Crystal record: AuBSi (P63/mmc)

This crystal was modelled from AgBC (P63/mmc; itself made from LiBC by substitution) by replacing C by Si, then replacing Ag by Au.

How was it computed?
The geometry is from PBEsol (VASP, 520 eV cutoff) under symmetry constraints. Values from the machine-learned potential MACE-MPA-0 follow a separate relaxation.

Computing times, on virtual CPUs of a shared server
Method | k-points | One run
PBEsol (VASP) | 12×12×5 | not given
r2SCAN (GPAW) | 12×12×5 | 2.1 min on 2 CPUs
MACE-MPA-0 | n/a | under 1 s on 1 CPU
One run is the wall time to compute the 6-atom cell from scratch, at fixed geometry with those k-points, plus any analysis of its bands, orbitals and charges, which differs between methods.

A machine-learned potential finds that this structure, once disturbed, distorts and gains at least 326 meV per atom. The density of states is a broadened average over interpolated bands, and can be 20% or more from the value at the Fermi level itself.

What does the calculation predict?
Formation energy (eV/atom): PBEsol gives 0.461, MACE-MPA-0 gives 0.452
Volume per atom (Å³): PBEsol gives 13.68, MACE-MPA-0 gives 13.99
Density of states at E_F (states/eV per atom): PBEsol gives 0.16
Highest phonon at Γ (cm⁻¹): PBEsol gives 754, MACE-MPA-0 gives 597

It has no band gap in PBEsol.

What is known of its stability?
At 0 K, PBEsol finds it unstable, with imaginary vibration at the zone centre (down to 162i cm⁻¹). In PBEsol it is unstable against its elements.

Where are the atoms?
The crystal is hexagonal (P63/mmc). Its primitive cell in extended XYZ format, in Å:
6
Lattice="3.4542 0 0 -1.7271 2.9915 0 0 0 7.9414" pbc="T T T"
B 0 1.994 1.985
B 1.727 0.997 5.956
Si 0 1.994 5.956
Si 1.727 0.997 1.985
Au 0 0 0
Au 0 0 3.971